Relaxed structures: IrNi7GeSi7

In IrNi7GeSi7, one Ni atom in 14 (site 7 of 7) was replaced by Zn or Au. All runs used one cell of 32 atoms, in which the atoms and the lattice relaxed.

IrNi7GeSi7 (Pm), relaxed in optPBE-vdW (VASP):
{"group": "Pm", "cell": {"a": 5.283, "b": 3.392, "c": 11.572, "beta": 90.04}, "sites": [["Ge", "1b", 0.1855, 0.5, 0.2897], ["Ir", "1b", 0.5028, 0.5, 0.6554], ["Ni", "1a", 0.4952, 0, 0.852], ["Ni", "1a", 0.5044, 0, 0.3444], ["Ni", "1a", 0.9854, 0, 0.4052], ["Ni", "1a", 0.9936, 0, 0.906], ["Ni", "1b", 0.004, 0.5, 0.5965], ["Ni", "1b", 0.005, 0.5, 0.0914], ["Ni", "1b", 0.5122, 0.5, 0.1514], ["Si", "1a", 0.3127, 0, 0.534], ["Si", "1a", 0.3177, 0, 0.0406], ["Si", "1a", 0.8151, 0, 0.2044], ["Si", "1a", 0.8221, 0, 0.7146], ["Si", "1b", 0.1775, 0.5, 0.7969], ["Si", "1b", 0.6812, 0.5, 0.9606], ["Si", "1b", 0.6856, 0.5, 0.457]]}

IrNi7GeSi7 (Pm), relaxed in r2SCAN+rVV10 (our DFT code):
{"group": "Pm", "cell": {"a": 5.183, "b": 3.351, "c": 11.35, "beta": 90.03}, "sites": [["Ge", "1b", 0.1829, 0.5, 0.2899], ["Ir", "1b", 0.5038, 0.5, 0.6558], ["Ni", "1a", 0.4944, 0, 0.8517], ["Ni", "1a", 0.5027, 0, 0.3429], ["Ni", "1a", 0.9848, 0, 0.405], ["Ni", "1a", 0.9928, 0, 0.9073], ["Ni", "1b", 0.0048, 0.5, 0.596], ["Ni", "1b", 0.0062, 0.5, 0.0911], ["Ni", "1b", 0.5126, 0.5, 0.1526], ["Si", "1a", 0.3149, 0, 0.5335], ["Si", "1a", 0.3206, 0, 0.0412], ["Si", "1a", 0.8173, 0, 0.2039], ["Si", "1a", 0.8251, 0, 0.7147], ["Si", "1b", 0.175, 0.5, 0.7976], ["Si", "1b", 0.6789, 0.5, 0.9607], ["Si", "1b", 0.6833, 0.5, 0.4561]]}

IrNi7GeSi7 (Pm), relaxed in HSE06 (our DFT code):
{"group": "Pm", "cell": {"a": 5.205, "b": 3.34, "c": 11.317, "beta": 90.01}, "sites": [["Ge", "1b", 0.1841, 0.5, 0.2906], ["Ir", "1b", 0.5032, 0.5, 0.6563], ["Ni", "1a", 0.4947, 0, 0.8517], ["Ni", "1a", 0.5032, 0, 0.3422], ["Ni", "1a", 0.9845, 0, 0.4056], ["Ni", "1a", 0.9931, 0, 0.9072], ["Ni", "1b", 0.0043, 0.5, 0.5957], ["Ni", "1b", 0.0063, 0.5, 0.0905], ["Ni", "1b", 0.5126, 0.5, 0.1531], ["Si", "1a", 0.3149, 0, 0.5334], ["Si", "1a", 0.3198, 0, 0.0416], ["Si", "1a", 0.8165, 0, 0.203], ["Si", "1a", 0.8234, 0, 0.7142], ["Si", "1b", 0.1759, 0.5, 0.7979], ["Si", "1b", 0.6802, 0.5, 0.9607], ["Si", "1b", 0.6832, 0.5, 0.4562]]}

Zn substituting for Ni (site 7 of 7) in IrNi7GeSi7 (Pm), 1 in 14, relaxed in r2SCAN (our DFT code):
32
Lattice="-5.1807 3.4188 -0.0067 5.1807 3.4188 0.0067 -0.0144 -3.4188 -11.3721" pbc="T T T"
Si -1.668 0.01 -10.876
Si 3.513 -0.01 -10.87
Ni -0.048 -1.709 -10.345
Ni -0.031 1.709 -10.325
Ni -2.674 1.709 -9.638
Ni 2.522 1.709 -9.646
Si 0.939 -0.003 -9.078
Si 0.939 3.422 -9.078
Ge -0.949 -1.709 -8.089
Ge -0.946 1.709 -8.082
Ni -2.613 0.031 -7.49
Ni 2.568 -0.031 -7.484
Ni 0.054 -0.008 -6.778
Ni 0.054 3.427 -6.778
Si 1.687 1.709 -6.32
Si -3.559 1.709 -6.198
Si -1.715 -0.078 -5.333
Si -1.715 3.497 -5.333
Zn -0.048 1.709 -4.686
Ni -0.034 5.128 -4.597
Ir -2.509 1.709 -3.924
Ir 2.475 1.709 -3.901
Si 0.961 -0.111 -3.181
Si 0.961 3.53 -3.181
Si -0.932 5.128 -2.316
Si -0.986 1.709 -2.113
Ni -2.543 3.439 -1.674
Ni 2.638 3.399 -1.667
Ni 0.042 -0.024 -1.045
Ni 0.042 3.443 -1.045
Si 1.663 1.709 -0.437
Si 1.681 5.128 -0.447

Zn substituting for Ni (site 7 of 7) in IrNi7GeSi7 (Pm), 1 in 14, relaxed in PBEsol (our DFT code):
32
Lattice="-5.1707 3.4243 -0.0048 5.1707 3.4243 0.0048 -0.0105 -3.4243 -11.2637" pbc="T T T"
Si -1.663 0.01 -10.752
Si 3.508 -0.01 -10.747
Ni -0.057 -1.712 -10.26
Ni -0.04 1.712 -10.235
Ni -2.674 1.712 -9.534
Ni 2.51 1.712 -9.539
Si 0.937 -0.004 -9.011
Si 0.937 3.428 -9.011
Ge -0.941 -1.712 -7.997
Ge -0.938 1.712 -7.988
Ni -2.596 0.031 -7.434
Ni 2.575 -0.031 -7.429
Ni 0.069 -0.009 -6.705
Ni 0.069 3.433 -6.705
Si 1.686 1.712 -6.281
Si -3.543 1.712 -6.152
Si -1.706 -0.083 -5.272
Si -1.706 3.507 -5.272
Zn -0.052 1.712 -4.651
Ni -0.041 5.136 -4.566
Ir -2.504 1.712 -3.878
Ir 2.46 1.712 -3.852
Si 0.951 -0.111 -3.166
Si 0.951 3.536 -3.166
Si -0.935 5.136 -2.27
Si -0.971 1.712 -2.073
Ni -2.53 3.44 -1.665
Ni 2.641 3.408 -1.66
Ni 0.051 -0.027 -1.02
Ni 0.051 3.452 -1.02
Si 1.659 1.712 -0.454
Si 1.677 5.136 -0.457

Zn substituting for Ni (site 7 of 7) in IrNi7GeSi7 (Pm), 1 in 14, relaxed in optPBE-vdW (VASP):
32
Lattice="-5.2767 3.4493 -0.006 5.2767 3.4493 0.006 -0.013 -3.4493 -11.5695" pbc="T T T"
Si -1.681 0.011 -11.069
Si 3.596 -0.011 -11.063
Ni -0.044 -1.725 -10.522
Ni -0.025 1.725 -10.501
Ni -2.72 1.725 -9.814
Ni 2.572 1.725 -9.824
Si 0.969 -0.003 -9.231
Si 0.969 3.453 -9.231
Ge -0.978 -1.725 -8.231
Ge -0.974 1.725 -8.223
Ni -2.668 0.035 -7.608
Ni 2.609 -0.035 -7.602
Ni 0.053 -0.008 -6.892
Ni 0.053 3.457 -6.892
Si 1.708 1.725 -6.424
Si -3.639 1.725 -6.296
Si -1.737 -0.084 -5.422
Si -1.737 3.534 -5.422
Zn -0.043 1.725 -4.759
Ni -0.034 5.174 -4.678
Ir -2.545 1.725 -4.001
Ir 2.523 1.725 -3.967
Si 0.992 -0.116 -3.239
Si 0.992 3.565 -3.239
Si -0.96 5.174 -2.364
Si -1.012 1.725 -2.161
Ni 2.685 3.43 -1.692
Ni -2.592 3.469 -1.698
Ni 0.04 -0.025 -1.073
Ni 0.04 3.474 -1.073
Si 1.698 5.174 -0.456
Si 1.68 1.725 -0.448

Zn substituting for Ni (site 7 of 7) in IrNi7GeSi7 (Pm), 1 in 14, relaxed in r2SCAN+rVV10 (our DFT code):
32
Lattice="-5.1694 3.4126 -0.0063 5.1694 3.4126 0.0063 -0.0137 -3.4126 -11.3328" pbc="T T T"
Si -1.666 0.01 -10.835
Si 3.503 -0.01 -10.829
Ni -0.05 -1.706 -10.312
Ni -0.033 1.706 -10.291
Ni -2.668 1.706 -9.601
Ni 2.515 1.706 -9.608
Si 0.935 -0.003 -9.049
Si 0.935 3.416 -9.049
Ge -0.945 -1.706 -8.059
Ge -0.941 1.706 -8.051
Ni -2.604 0.03 -7.47
Ni 2.566 -0.03 -7.463
Ni 0.058 -0.008 -6.753
Ni 0.058 3.42 -6.753
Si 1.685 1.706 -6.301
Si -3.548 1.706 -6.179
Si -1.711 -0.078 -5.315
Si -1.711 3.49 -5.315
Zn -0.049 1.706 -4.673
Ni -0.036 5.119 -4.584
Ir -2.506 1.706 -3.909
Ir 2.468 1.706 -3.885
Si 0.954 -0.109 -3.171
Si 0.954 3.522 -3.171
Si -0.93 5.119 -2.303
Si -0.978 1.706 -2.105
Ni -2.536 3.432 -1.67
Ni 2.633 3.393 -1.664
Ni 0.044 -0.024 -1.037
Ni 0.044 3.437 -1.037
Si 1.661 1.706 -0.438
Si 1.678 5.119 -0.447

Zn substituting for Ni (site 7 of 7) in IrNi7GeSi7 (Pm), 1 in 14, relaxed in HSE06 (our DFT code):
32
Lattice="-5.2069 3.3984 -0.0059 5.2069 3.3984 0.0059 -0.013 -3.3984 -11.2979" pbc="T T T"
Si -1.672 0.01 -10.798
Si 3.535 -0.01 -10.792
Ni -0.049 -1.699 -10.29
Ni -0.032 1.699 -10.264
Ni -2.69 1.699 -9.568
Ni 2.538 1.699 -9.573
Si 0.948 -0.002 -9.03
Si 0.948 3.4 -9.03
Ge -0.953 -1.699 -8.028
Ge -0.957 1.699 -8.022
Ni -2.624 0.033 -7.453
Ni 2.582 -0.033 -7.447
Ni 0.058 -0.005 -6.726
Ni 0.058 3.403 -6.726
Si 1.704 1.699 -6.293
Si -3.575 1.699 -6.158
Si -1.727 -0.085 -5.297
Si -1.727 3.483 -5.297
Zn -0.05 1.699 -4.668
Ni -0.035 5.098 -4.58
Ir -2.513 1.699 -3.884
Ir 2.479 1.699 -3.864
Si 0.977 -0.125 -3.16
Si 0.977 3.523 -3.16
Si -0.948 5.098 -2.296
Si -0.991 1.699 -2.084
Ni -2.554 3.416 -1.666
Ni 2.653 3.381 -1.66
Ni 0.042 -0.025 -1.034
Ni 0.042 3.423 -1.034
Si 1.665 1.699 -0.441
Si 1.682 5.098 -0.444

Au substituting for Ni (site 7 of 7) in IrNi7GeSi7 (Pm), 1 in 14, relaxed in r2SCAN (our DFT code):
32
Lattice="-5.2424 3.3833 -0.0073 5.2424 3.3833 0.0073 -0.0158 -3.3833 -11.4438" pbc="T T T"
Si -1.689 0.009 -10.955
Si 3.554 -0.009 -10.948
Ni -0.047 -1.692 -10.408
Ni -0.032 1.692 -10.403
Ni -2.703 1.692 -9.699
Ni 2.547 1.692 -9.701
Si 0.947 -0.005 -9.128
Si 0.947 3.389 -9.128
Ge -0.98 -1.692 -8.16
Ge -0.952 1.692 -8.161
Ni -2.654 0.044 -7.545
Ni 2.588 -0.044 -7.537
Ni 0.05 -0.028 -6.85
Ni 0.05 3.412 -6.85
Si 1.712 1.692 -6.37
Si -3.609 1.692 -6.219
Si -1.739 -0.052 -5.396
Si -1.739 3.435 -5.396
Au -0.012 1.692 -4.669
Ni -0.024 5.075 -4.618
Ir -2.649 1.692 -3.929
Ir 2.638 1.692 -3.923
Si 0.972 -0.074 -3.175
Si 0.972 3.457 -3.175
Si -0.915 5.075 -2.32
Si -1.02 1.692 -2.164
Ni -2.579 3.404 -1.667
Ni 2.663 3.363 -1.66
Ni 0.037 -0.014 -1.048
Ni 0.037 3.397 -1.048
Si 1.679 1.692 -0.423
Si 1.698 5.075 -0.428

Au substituting for Ni (site 7 of 7) in IrNi7GeSi7 (Pm), 1 in 14, relaxed in PBEsol (our DFT code):
32
Lattice="-5.2338 3.3821 -0.0062 5.2338 3.3821 0.0062 -0.0136 -3.3821 -11.3566" pbc="T T T"
Si -1.684 0.009 -10.854
Si 3.549 -0.009 -10.847
Ni -0.058 -1.691 -10.34
Ni -0.041 1.691 -10.332
Ni -2.704 1.691 -9.615
Ni 2.533 1.691 -9.614
Si 0.945 -0.007 -9.075
Si 0.945 3.389 -9.075
Ge -0.977 -1.691 -8.087
Ge -0.946 1.691 -8.084
Ni -2.639 0.045 -7.503
Ni 2.594 -0.045 -7.497
Ni 0.063 -0.03 -6.791
Ni 0.063 3.412 -6.791
Si 1.707 1.691 -6.343
Si -3.598 1.691 -6.183
Si -1.73 -0.058 -5.35
Si -1.73 3.44 -5.35
Au -0.017 1.691 -4.643
Ni -0.032 5.073 -4.594
Ir -2.644 1.691 -3.893
Ir 2.623 1.691 -3.881
Si 0.965 -0.072 -3.159
Si 0.965 3.454 -3.159
Si -0.918 5.073 -2.279
Si -1.011 1.691 -2.13
Ni -2.566 3.4 -1.66
Ni 2.668 3.364 -1.654
Ni 0.046 -0.015 -1.025
Ni 0.046 3.397 -1.025
Si 1.674 1.691 -0.435
Si 1.693 5.073 -0.437

Au substituting for Ni (site 7 of 7) in IrNi7GeSi7 (Pm), 1 in 14, relaxed in optPBE-vdW (VASP):
32
Lattice="-5.3301 3.4227 -0.0073 5.3301 3.4227 0.0073 -0.0158 -3.4227 -11.6204" pbc="T T T"
Si -1.702 0.009 -11.124
Si 3.628 -0.009 -11.117
Ni -0.045 -1.711 -10.568
Ni -0.03 1.711 -10.56
Ni -2.746 1.711 -9.857
Ni 2.588 1.711 -9.86
Si 0.973 -0.007 -9.267
Si 0.973 3.429 -9.267
Ge -1.009 -1.711 -8.286
Ge -0.979 1.711 -8.28
Ni -2.704 0.047 -7.65
Ni 2.626 -0.047 -7.643
Ni 0.049 -0.033 -6.953
Ni 0.049 3.455 -6.953
Si 1.728 1.711 -6.468
Si -3.68 1.711 -6.311
Si -1.76 -0.057 -5.473
Si -1.76 3.48 -5.473
Au -0.009 1.711 -4.739
Ni -0.023 5.134 -4.691
Ir -2.687 1.711 -3.995
Ir 2.685 1.711 -3.978
Si 1.002 -0.074 -3.23
Si 1.002 3.497 -3.23
Si -0.937 5.134 -2.359
Si -1.048 1.711 -2.203
Ni -2.623 3.443 -1.688
Ni 2.707 3.402 -1.681
Ni 0.036 -0.013 -1.075
Ni 0.036 3.436 -1.075
Si 1.696 1.711 -0.435
Si 1.714 5.134 -0.438

Au substituting for Ni (site 7 of 7) in IrNi7GeSi7 (Pm), 1 in 14, relaxed in r2SCAN+rVV10 (our DFT code):
32
Lattice="-5.2324 3.3757 -0.0072 5.2324 3.3757 0.0072 -0.0157 -3.3757 -11.4058" pbc="T T T"
Si -1.687 0.009 -10.915
Si 3.545 -0.009 -10.908
Ni -0.05 -1.688 -10.376
Ni -0.035 1.688 -10.37
Ni -2.699 1.688 -9.663
Ni 2.54 1.688 -9.664
Si 0.943 -0.005 -9.099
Si 0.943 3.381 -9.099
Ge -0.976 -1.688 -8.131
Ge -0.948 1.688 -8.131
Ni -2.646 0.044 -7.525
Ni 2.586 -0.044 -7.518
Ni 0.053 -0.028 -6.825
Ni 0.053 3.403 -6.825
Si 1.71 1.688 -6.353
Si -3.6 1.688 -6.202
Si -1.735 -0.052 -5.38
Si -1.735 3.428 -5.38
Au -0.012 1.688 -4.656
Ni -0.026 5.064 -4.606
Ir -2.644 1.688 -3.915
Ir 2.63 1.688 -3.908
Si 0.966 -0.073 -3.165
Si 0.966 3.449 -3.165
Si -0.913 5.064 -2.308
Si -1.014 1.688 -2.154
Ni -2.573 3.396 -1.664
Ni 2.659 3.356 -1.657
Ni 0.039 -0.014 -1.04
Ni 0.039 3.389 -1.04
Si 1.677 1.688 -0.423
Si 1.696 5.064 -0.427

Au substituting for Ni (site 7 of 7) in IrNi7GeSi7 (Pm), 1 in 14, relaxed in HSE06 (our DFT code):
32
Lattice="-5.2518 3.3674 -0.0069 5.2518 3.3674 0.0069 -0.015 -3.3674 -11.3766" pbc="T T T"
Si -1.688 0.008 -10.882
Si 3.563 -0.008 -10.875
Ni -0.048 -1.684 -10.356
Ni -0.037 1.684 -10.35
Ni -2.711 1.684 -9.637
Ni 2.552 1.684 -9.635
Si 0.952 -0.003 -9.087
Si 0.952 3.371 -9.087
Ge -0.985 -1.684 -8.104
Ge -0.96 1.684 -8.105
Ni -2.657 0.04 -7.51
Ni 2.595 -0.04 -7.503
Ni 0.054 -0.03 -6.805
Ni 0.054 3.398 -6.805
Si 1.716 1.684 -6.339
Si -3.61 1.684 -6.186
Si -1.742 -0.054 -5.362
Si -1.742 3.421 -5.362
Au -0.011 1.684 -4.647
Ni -0.023 5.051 -4.596
Ir -2.648 1.684 -3.899
Ir 2.639 1.684 -3.892
Si 0.98 -0.076 -3.157
Si 0.98 3.444 -3.157
Si -0.926 5.051 -2.296
Si -1.018 1.684 -2.146
Ni -2.582 3.383 -1.659
Ni 2.669 3.352 -1.652
Ni 0.037 -0.013 -1.038
Ni 0.037 3.381 -1.038
Si 1.676 1.684 -0.429
Si 1.692 5.051 -0.426
